Relaxed structures: TaNb2SiC4

One point defect at a time was put into TaNb2SiC4: Ta-on-Si antisite; Ta vacancy; C interstitial. The perfect cell has 32 atoms. Its lattice was held, and the atoms relaxed.

TaNb2SiC4 (P3m1), relaxed in r2SCAN:
{"group": "P3m1", "cell": {"a": 3.296, "c": 11.224}, "sites": [["C", "1a", 0, 0, 0.0004], ["C", "1a", 0, 0, 0.4837], ["C", "1b", "1/3", "2/3", 0.2636], ["C", "1c", "2/3", "1/3", 0.7452], ["Nb", "1b", "1/3", "2/3", 0.0686], ["Nb", "1c", "2/3", "1/3", 0.561], ["Si", "1a", 0, 0, 0.3116], ["Ta", "1a", 0, 0, 0.814]]}

TaNb2SiC4 (P3m1), relaxed in PBEsol:
{"group": "P3m1", "cell": {"a": 3.276, "c": 11.187}, "sites": [["C", "1a", 0, 0, 0.0003], ["C", "1a", 0, 0, 0.4835], ["C", "1b", "1/3", "2/3", 0.7453], ["C", "1c", "2/3", "1/3", 0.2632], ["Nb", "1b", "1/3", "2/3", 0.5615], ["Nb", "1c", "2/3", "1/3", 0.0694], ["Si", "1a", 0, 0, 0.3108], ["Ta", "1a", 0, 0, 0.8141]]}

A neutral Ta-on-Si antisite in TaNb2SiC4 (P3m1), 32-atom cell, relaxed in r2SCAN:
{"group": "P3m1", "cell": {"a": 6.593, "c": 11.224}, "sites": [["C", "1a", 0, 0, 0.0161], ["C", "1a", 0, 0, 0.51], ["C", "1b", "1/3", "2/3", 0.7363], ["C", "1c", "2/3", "1/3", 0.2526], ["C", "3d", 0.17, 0.34, 0.2549], ["C", "3d", 0.3557, 0.1779, 0.7361], ["C", "3d", 0.5015, 0.003, 0.9953], ["C", "3d", 0.5022, 0.0044, 0.5167], ["Nb", "1b", "1/3", "2/3", 0.932], ["Nb", "1c", "2/3", "1/3", 0.4383], ["Nb", "3d", 0.1696, 0.3392, 0.4385], ["Nb", "3d", 0.3214, 0.1607, 0.9304], ["Si", "3d", 0.5023, 0.0046, 0.6869], ["Ta", "1a", 0, 0, 0.1964], ["Ta", "1a", 0, 0, 0.7011], ["Ta", "3d", 0.5007, 0.0014, 0.1829]]}

A neutral Ta-on-Si antisite in TaNb2SiC4 (P3m1), 32-atom cell, relaxed in PBEsol:
{"group": "P3m1", "cell": {"a": 6.552, "c": 11.187}, "sites": [["C", "1a", 0, 0, 0.0131], ["C", "1a", 0, 0, 0.5115], ["C", "1b", "1/3", "2/3", 0.7368], ["C", "1c", "2/3", "1/3", 0.253], ["C", "3d", 0.1698, 0.3396, 0.2547], ["C", "3d", 0.3559, 0.1779, 0.737], ["C", "3d", 0.5012, 0.0024, 0.9962], ["C", "3d", 0.5018, 0.0037, 0.5168], ["Nb", "1b", "1/3", "2/3", 0.9314], ["Nb", "1c", "2/3", "1/3", 0.4379], ["Nb", "3d", 0.1691, 0.3383, 0.438], ["Nb", "3d", 0.3242, 0.1621, 0.9298], ["Si", "3d", 0.5014, 0.0028, 0.6873], ["Ta", "1a", 0, 0, 0.1947], ["Ta", "1a", 0, 0, 0.7007], ["Ta", "3d", 0.5008, 0.0015, 0.1832]]}

A neutral Ta vacancy in TaNb2SiC4 (P3m1), 32-atom cell, relaxed in r2SCAN:
{"group": "P3m1", "cell": {"a": 6.593, "c": 11.224}, "sites": [["C", "1a", 0, 0, 0.5157], ["C", "1a", 0, 0, 0.9885], ["C", "1b", "1/3", "2/3", 0.7373], ["C", "1c", "2/3", "1/3", 0.2512], ["C", "3d", 0.1705, 0.3409, 0.2625], ["C", "3d", 0.3336, 0.1668, 0.7351], ["C", "3d", 0.5008, 0.0015, 0.5143], ["C", "3d", 0.5031, 0.0062, 0.9999], ["Nb", "1b", "1/3", "2/3", 0.9373], ["Nb", "1c", "2/3", "1/3", 0.4354], ["Nb", "3d", 0.1655, 0.331, 0.439], ["Nb", "3d", 0.3273, 0.1636, 0.9301], ["Si", "1a", 0, 0, 0.6878], ["Si", "3d", 0.001, 0.5005, 0.687], ["Ta", "3d", 0.0113, 0.5057, 0.1884]]}

A neutral Ta vacancy in TaNb2SiC4 (P3m1), 32-atom cell, relaxed in PBEsol:
{"group": "P3m1", "cell": {"a": 6.552, "c": 11.187}, "sites": [["C", "1a", 0, 0, 0.5162], ["C", "1a", 0, 0, 0.9921], ["C", "1b", "1/3", "2/3", 0.7382], ["C", "1c", "2/3", "1/3", 0.2502], ["C", "3d", 0.168, 0.3359, 0.2614], ["C", "3d", 0.3333, 0.1667, 0.7359], ["C", "3d", 0.5009, 0.0018, 0.5145], ["C", "3d", 0.5031, 0.0061, 0.9996], ["Nb", "1b", "1/3", "2/3", 0.9363], ["Nb", "1c", "2/3", "1/3", 0.4344], ["Nb", "3d", 0.1654, 0.3308, 0.4382], ["Nb", "3d", 0.3269, 0.1635, 0.93], ["Si", "1a", 0, 0, 0.6889], ["Si", "3d", 0.0008, 0.5004, 0.6879], ["Ta", "3d", 0.0114, 0.5057, 0.1878]]}

A neutral C interstitial in TaNb2SiC4 (P3m1), 32-atom cell, relaxed in r2SCAN (doubtful: the result may have an error that comes from the set-up or the analysis):
33
Lattice="6.5926 0 0 -3.2963 5.7094 0 0 0 11.2242" pbc="T T T"
C 3.254 5.698 0.133
C 2.042 4.999 0.574
Ta 3.533 0.041 1.952
Ta -1.546 2.927 2.039
Ta 1.791 3.059 1.952
Ta 0.035 0.033 2.24
C 3.346 1.945 2.783
C 0.167 2.009 2.787
C -1.484 4.869 2.787
C 1.658 4.777 3.168
Nb 0.089 2.007 4.867
Nb 3.404 1.978 4.861
Nb -1.525 4.803 4.867
Nb 1.756 4.833 5.103
C 0.173 0.113 5.746
C 3.344 0.111 5.783
C -1.552 2.923 5.788
C 1.757 2.86 5.783
Si 0.05 0.042 7.685
Si 3.349 0.05 7.706
Si -1.579 2.908 7.711
Si 1.706 2.895 7.706
C 1.696 0.992 8.171
C 4.996 1.001 8.242
C 3.353 3.846 8.242
C 0.071 3.86 8.275
Nb 1.456 0.854 10.275
Nb 4.907 0.987 10.458
Nb 3.297 3.775 10.458
Nb 0.159 3.911 10.548
C 3.093 0.158 11.099
C 1.672 2.619 11.099
C -1.571 2.912 11.16

A neutral C interstitial in TaNb2SiC4 (P3m1), 32-atom cell, relaxed in PBEsol (doubtful: the result may have an error that comes from the set-up or the analysis):
33
Lattice="6.5516 0 0 -3.2758 5.6739 0 0 0 11.1871" pbc="T T T"
C 3.22 5.654 0.227
C 2.002 4.951 0.63
Ta 3.492 0.038 1.921
Ta 1.768 3.024 1.921
Ta -1.551 2.9 1.991
Ta 6.536 0.004 2.332
C 3.32 1.93 2.758
C 0.142 1.996 2.757
C -1.487 4.818 2.757
C 1.533 4.681 3.19
Nb 0.127 2.021 4.829
Nb 3.398 1.975 4.829
Nb -1.473 4.793 4.829
Nb 1.773 4.819 5.111
C 0.228 0.144 5.705
C -1.52 2.918 5.746
C 3.35 0.139 5.778
C 1.784 2.851 5.778
Si 0.052 0.043 7.672
Si 3.335 0.051 7.698
Si -1.563 2.893 7.68
Si 1.701 2.882 7.698
C 1.685 0.986 8.152
C 4.973 1.002 8.211
C 3.343 3.825 8.211
C 0.074 3.838 8.254
Nb 1.401 0.822 10.24
Nb 4.901 0.958 10.41
Nb 3.269 3.785 10.41
Nb 0.157 3.886 10.511
C 3.078 0.176 11.028
C 1.68 2.597 11.028
C -1.57 2.889 11.088
